Relaxed structures: WMo4

The amount of Ta in WMo4 was varied, by putting it in place of one Mo atom (next to 6 Mo and 2 W) in cells of 35, 20 and 10 atoms. In each cell the atoms and the lattice relaxed.

Ta substituting for Mo (next to 6 Mo and 2 W) in WMo4 (C2/m), 3.57% Ta, relaxed in r2SCAN:
35
Lattice="-5.7401 -2.231 -5.4184 1.1455 4.4695 -8.128 0.3869 -8.9378 -2.708" pbc="T T T"
Mo -3.447 -2.235 -12.456
Ta -3.442 2.238 -12.451
Mo -3.445 -6.699 -12.435
Mo -2.294 -4.462 -11.378
Mo -2.288 -0.015 -11.37
Mo -1.146 -6.704 -10.292
Mo -1.154 -2.231 -10.296
Mo -1.147 2.238 -10.293
Mo -3.821 -6.696 -9.751
Mo -3.83 -2.235 -9.743
Mo -0.015 -4.469 -9.212
Mo -0.002 0.004 -9.212
Mo -2.675 -4.469 -8.673
Mo -2.676 0.005 -8.669
W 1.146 -2.231 -8.127
W 1.139 2.216 -8.134
Mo -1.528 -6.704 -7.587
Mo -1.529 -2.23 -7.586
Mo -4.207 -2.232 -7.057
Mo -4.204 -6.697 -7.039
Mo -0.383 -4.471 -6.506
Mo -0.384 0.002 -6.506
Mo -3.051 -8.919 -5.953
Mo -3.058 -4.471 -5.962
Mo -3.062 0.005 -5.963
W 0.764 -6.705 -5.419
W 0.764 -2.232 -5.415
W 0.763 2.233 -5.418
Mo -1.912 -6.705 -4.881
Mo -1.894 -2.232 -4.88
Mo -0.762 -8.939 -3.796
Mo -0.759 -4.47 -3.797
Mo -0.765 0.002 -3.801
W 0.374 -6.682 -2.718
W 0.384 -2.239 -2.71

Ta substituting for Mo (next to 6 Mo and 2 W) in WMo4 (C2/m), 3.57% Ta, relaxed in PBE:
35
Lattice="-5.7589 -2.2393 -5.4387 1.1495 4.4861 -8.1587 0.388 -8.9707 -2.718" pbc="T T T"
Mo -3.455 -6.724 -12.482
Mo -3.457 -2.243 -12.503
Ta -3.452 2.247 -12.499
Mo -2.301 -4.478 -11.42
Mo -2.295 -0.015 -11.413
Mo -1.151 -6.728 -10.331
Mo -1.158 -2.239 -10.335
Mo -1.15 2.246 -10.332
Mo -3.833 -6.721 -9.788
Mo -3.841 -2.243 -9.78
Mo -0.016 -4.485 -9.246
Mo -0.003 0.004 -9.246
Mo -2.684 -4.486 -8.705
Mo -2.685 0.004 -8.701
W 1.15 -2.239 -8.157
W 1.142 2.224 -8.164
Mo -1.534 -6.728 -7.615
Mo -1.534 -2.238 -7.615
Mo -4.217 -6.721 -7.065
Mo -4.219 -2.24 -7.084
Mo -0.386 -4.487 -6.53
Mo -0.386 0.002 -6.53
Mo -3.061 -8.952 -5.976
Mo -3.067 -4.488 -5.985
Mo -3.071 0.006 -5.986
W 0.766 -6.729 -5.439
W 0.767 -2.24 -5.436
W 0.766 2.241 -5.438
Mo -1.918 -6.73 -4.899
Mo -1.901 -2.24 -4.899
Mo -0.766 -8.972 -3.811
Mo -0.763 -4.486 -3.81
Mo -0.769 0.002 -3.814
W 0.376 -6.707 -2.727
W 0.385 -2.247 -2.72

Ta substituting for Mo (next to 6 Mo and 2 W) in WMo4 (C2/m), 6.25% Ta, relaxed in r2SCAN:
20
Lattice="0.7618 4.4688 -5.425 0.7656 -4.4682 -5.424 -6.1312 2.2372 -2.7155" pbc="T T T"
Ta -3.45 2.237 -12.468
Mo -3.834 2.239 -9.746
Mo -0.018 0.004 -9.223
Mo -2.682 0.002 -8.68
W 1.144 2.232 -8.139
Mo -1.519 -2.236 -7.601
Mo -1.535 2.239 -7.597
Mo -4.219 2.237 -7.049
Mo -0.385 0.004 -6.511
Mo -3.056 0.018 -5.965
Mo -3.062 4.455 -5.967
W 0.755 -2.215 -5.428
W 0.748 2.216 -5.43
Mo -1.915 -2.229 -4.881
Mo -1.922 2.232 -4.888
Mo -4.601 2.236 -4.351
Mo -0.771 -0.002 -3.801
Mo -3.449 0.002 -3.256
W 0.377 2.237 -2.716
Mo -1.149 -0.003 -1.09

Ta substituting for Mo (next to 6 Mo and 2 W) in WMo4 (C2/m), 6.25% Ta, relaxed in PBE:
20
Lattice="0.7655 4.482 -5.4469 0.771 -4.4836 -5.4474 -6.1521 2.245 -2.7241" pbc="T T T"
Ta -3.456 2.243 -12.518
Mo -3.843 2.244 -9.786
Mo -0.015 0.002 -9.26
Mo -2.687 0.002 -8.716
W 1.15 2.239 -8.173
Mo -1.521 -2.244 -7.632
Mo -1.539 2.245 -7.628
Mo -4.23 2.244 -7.076
Mo -0.385 0.002 -6.537
Mo -3.064 0.018 -5.989
Mo -3.071 4.469 -5.99
W 0.76 -2.224 -5.451
W 0.753 2.222 -5.452
Mo -1.92 -2.237 -4.901
Mo -1.927 2.238 -4.907
Mo -4.615 2.243 -4.366
Mo -0.773 -0.003 -3.816
Mo -3.459 0.002 -3.269
W 0.379 2.242 -2.726
Mo -1.154 -0.003 -1.095

Ta substituting for Mo (next to 6 Mo and 2 W) in WMo4 (C2/m), 12.5% Ta, relaxed in r2SCAN:
10
Lattice="0.3859 4.4826 -2.7187 -0.3841 4.4798 2.7144 6.5311 -2.2393 -0.0007" pbc="T T T"
Ta 1.542 4.483 -1.621
Mo 5.367 2.24 -1.095
Mo 2.703 2.225 -0.539
Mo 2.698 6.74 -0.543
W 6.516 0.021 -0.011
W 6.521 4.462 -0.011
Mo 3.857 0.004 0.54
Mo 3.843 4.479 0.532
Mo 1.152 4.481 1.091
Mo 4.995 2.242 1.632

Ta substituting for Mo (next to 6 Mo and 2 W) in WMo4 (C2/m), 12.5% Ta, relaxed in PBE:
10
Lattice="0.3884 4.4982 -2.7263 -0.3853 4.497 2.7248 6.5571 -2.2465 -0.0024" pbc="T T T"
Ta 1.55 4.499 -1.626
Mo 5.389 2.249 -1.098
Mo 2.715 2.234 -0.541
Mo 2.711 6.764 -0.543
W 6.542 0.022 -0.011
W 6.548 4.48 -0.01
Mo 3.872 0.005 0.541
Mo 3.86 4.496 0.535
Mo 1.159 4.498 1.096
Mo 5.014 2.251 1.637
